Relaxed structures: InP

In InP, a fraction x of the In atoms was replaced by Ga. Every composition used one cell of 8 atoms with 4 of these sites, and the atoms and the lattice relaxed.

InGa3P4 (P-43m), relaxed in PBE (Quantum ESPRESSO):
{"group": "P-43m", "cell": {"a": 5.622}, "sites": [["Ga", "3c", 0, 0.5, 0.5], ["In", "1a", 0, 0, 0], ["P", "4e", 0.26, 0.26, 0.26]]}
